Relaxed structures: Sc7Cl10

In Sc7Cl10, one Cl atom in 20 (site 2 of 5) was replaced by O or P. All runs used one cell of 34 atoms, in which the atoms and the lattice relaxed.

O substituting for Cl (site 2 of 5) in Sc7Cl10 (C2/m), 1 in 20, relaxed in PBEsol:
34
Lattice="-6.948 0.0003 0 -1.7366 -9.3212 -0.0473 3.4741 0.4785 12.2317" pbc="T T T"
Cl -5.205 -1.042 1.4
Cl -1.743 -1.039 1.4
Cl -5.212 -7.265 1.523
Cl -1.736 -7.262 1.516
Cl -6.952 -3.982 1.769
Cl -3.469 -3.983 1.769
Sc -6.953 -6.098 3.027
Sc -3.469 -6.098 3.026
Sc -5.21 -3.4 3.591
Sc -1.737 -3.418 3.613
Cl -3.473 -1.709 4.343
Cl 0 -1.709 4.341
Cl -3.456 -7.522 4.986
Cl -0.018 -7.523 4.986
Sc -5.211 -5.681 5.692
Sc -1.737 -5.662 5.768
Sc -3.485 -3.168 6.471
Sc 0.011 -3.168 6.47
Cl -1.736 -1.319 7.239
Cl 1.737 -1.405 7.315
Cl -5.211 -7.203 7.794
Cl -1.737 -7.124 7.902
Sc -3.579 -5.498 8.752
Sc 0.105 -5.498 8.752
Sc -1.737 -2.754 9.185
Sc 1.737 -2.922 9.296
O 1.737 -4.819 9.699
Cl -1.737 -4.833 10.493
Cl -3.477 -1.538 10.667
Cl 0.003 -1.523 10.654
Cl -3.491 -7.69 10.773
Cl 0.018 -7.687 10.776
Sc -1.736 -8.805 12.16
Sc 1.737 -8.818 12.172

P substituting for Cl (site 2 of 5) in Sc7Cl10 (C2/m), 1 in 20, relaxed in PBEsol:
34
Lattice="-7.0069 0.0001 -0.0001 -1.7512 -9.706 0.0303 3.5036 0.36 12.0586" pbc="T T T"
Cl -5.256 -1.017 1.384
Cl -1.751 -1.027 1.368
Cl -5.254 -7.587 1.517
Cl -1.752 -7.616 1.547
Cl -7.01 -4.16 1.712
Cl -3.5 -4.16 1.712
Sc -7.011 -6.311 2.914
Sc -3.498 -6.311 2.915
Sc -5.255 -3.635 3.54
Sc -1.751 -3.661 3.568
Cl -3.495 -1.951 4.283
Cl -0.008 -1.951 4.283
Cl -7.018 -7.749 4.877
Cl -3.491 -7.749 4.878
Sc -5.255 -5.932 5.598
Sc -1.751 -5.928 5.669
Sc -3.501 -3.412 6.402
Sc -0.002 -3.413 6.402
Cl -5.255 -1.642 7.169
Cl -1.751 -1.644 7.253
Cl -5.254 -7.447 7.695
Cl -1.752 -7.408 7.786
Sc -3.599 -5.807 8.708
Sc 0.096 -5.806 8.705
Sc -1.751 -3.09 9.231
Sc 1.752 -3.026 9.247
Cl -1.75 -5.246 10.415
P 1.751 -5.126 10.412
Cl -3.471 -1.638 10.497
Cl -0.032 -1.641 10.497
Cl -0.002 -8.268 10.646
Cl -3.5 -8.25 10.658
Sc -5.253 -9.306 12.054
Sc -1.752 -9.312 12.056
